Relaxed structures: PtNi4

Superlattices of PtNi4 and PtMn4 were built with (001) interfaces. Each has n planes of Ni and then n of Mn, and n was varied. Each stands free: its atoms and lattice relaxed, so the two kinds of layer share one in-plane lattice. The two pure crystals are given unstrained, in the same structure.

PtNi4 (I4/m), spin-polarized, relaxed in r2SCAN (VASP):
{"group": "I4/m", "cell": {"a": 5.679, "c": 3.604}, "sites": [["Ni", "8h", 0.0961, 0.695, 0.5], ["Pt", "2a", 0, 0, 0]]}

PtNi4 (I4/m), spin-polarized, relaxed in MS-B86bl (VASP):
{"group": "I4/m", "cell": {"a": 5.662, "c": 3.594}, "sites": [["Ni", "8h", 0.0972, 0.6959, 0.5], ["Pt", "2a", 0, 0, 0]]}

PtMn2Ni2 (P4/m), 1 + 1 superlattice, spin-polarized, relaxed in PBEsol (VASP):
{"group": "P4/m", "cell": {"a": 5.968, "c": 3.477}, "sites": [["Mn", "4j", 0.1916, 0.6126, 0], ["Ni", "4k", 0.0983, 0.3048, 0.5], ["Pt", "1a", 0, 0, 0], ["Pt", "1d", 0.5, 0.5, 0.5]]}

PtMn2Ni2 (P4/m), 1 + 1 superlattice, spin-polarized, relaxed in MS-B86bl (VASP):
{"group": "P4/m", "cell": {"a": 6.062, "c": 3.483}, "sites": [["Mn", "4j", 0.1901, 0.614, 0], ["Ni", "4k", 0.0991, 0.3031, 0.5], ["Pt", "1a", 0, 0, 0], ["Pt", "1d", 0.5, 0.5, 0.5]]}

PtMn2Ni2 (P4/n), 2 + 2 superlattice, relaxed in PBEsol (VASP):
{"group": "P4/n", "origin": 2, "cell": {"a": 5.621, "c": 7.153}, "sites": [["Mn", "8g", 0.0594, 0.6608, 0.3814], ["Ni", "8g", 0.0555, 0.6534, 0.8719], ["Pt", "2c", 0.25, 0.25, 0.3762], ["Pt", "2c", 0.25, 0.25, 0.8694]]}

PtMn4 (I4/m), not the ground state, relaxed in PBEsol (VASP) (doubtful):
{"group": "I4/m", "cell": {"a": 5.632, "c": 3.567}, "sites": [["Mn", "8h", 0.0902, 0.688, 0.5], ["Pt", "2a", 0, 0, 0]]}

PtMn4 (I4/m), not the ground state, relaxed in MS-B86bl (VASP) (doubtful):
{"group": "I4/m", "cell": {"a": 5.627, "c": 3.582}, "sites": [["Mn", "8h", 0.0906, 0.6881, 0.5], ["Pt", "2a", 0, 0, 0]]}
